Computed properties of Hf2MoRu3Si3 (Amm2)

Hf2MoRu3Si3 was built from Zr2MoRu3Si3 (Amm2; itself made from ZrRuSi by substitution) by replacing Zr by Hf.

VASP relaxed the cell in r2SCAN, with PBE PAW potentials (Si, Mo_sv, Ru_pv, Hf_pv), a 450 eV cutoff, Gaussian smearing of 0.1 eV. A copy was also relaxed with the machine-learned potential PET-OMAD-S.

Computing times, on virtual CPUs of a shared server
Method | k-points | One run
r2SCAN (VASP) | 8×5×5 | 3.9 min on 2 CPUs
PET-OMAD-S | n/a | under 1 s on 1 CPU
One run is the wall time to compute the 9-atom cell from scratch, at fixed geometry with those k-points, plus any analysis of its bands, orbitals and charges, which differs between methods.

A machine-learned potential finds that this structure, once disturbed, distorts and gains at least 12 meV per atom. The density of states is a broadened average over interpolated bands, and can be 20% or more from the value at the Fermi level itself. A review of the runs doubts the density of states, as the average over energy may be far from the value at the Fermi level itself, and can even change the other way.

Orthorhombic, Amm2 (No. 38), with a = 3.678 Å, b = 10.961 Å, c = 6.673 Å
Si 2b (1/2, 0, 0.969), 4d (0, 0.3415, 0.011)
Hf 4e (1/2, 0.2021, 0.217)
Mo 2b (1/2, 0, 0.582)
Ru 4d (0, 0.3722, 0.379), 2a (0, 0, 0.237)

At 0 K, PET-OMAD-S finds it unstable, with imaginary vibration in a supercell of 72 atoms (down to 69i cm⁻¹).

Property | r2SCAN | PET-OMAD-S
Formation energy (eV/atom) | −0.790 | −0.791
Volume per atom (Å³) | 14.95 | 14.75
Bulk modulus (GPa) | n/a | 214
Density of states at E_F (states/eV per atom) | 0.56 | n/a

It has no band gap in r2SCAN, and the states at the Fermi level are mainly Ru d and Mo d.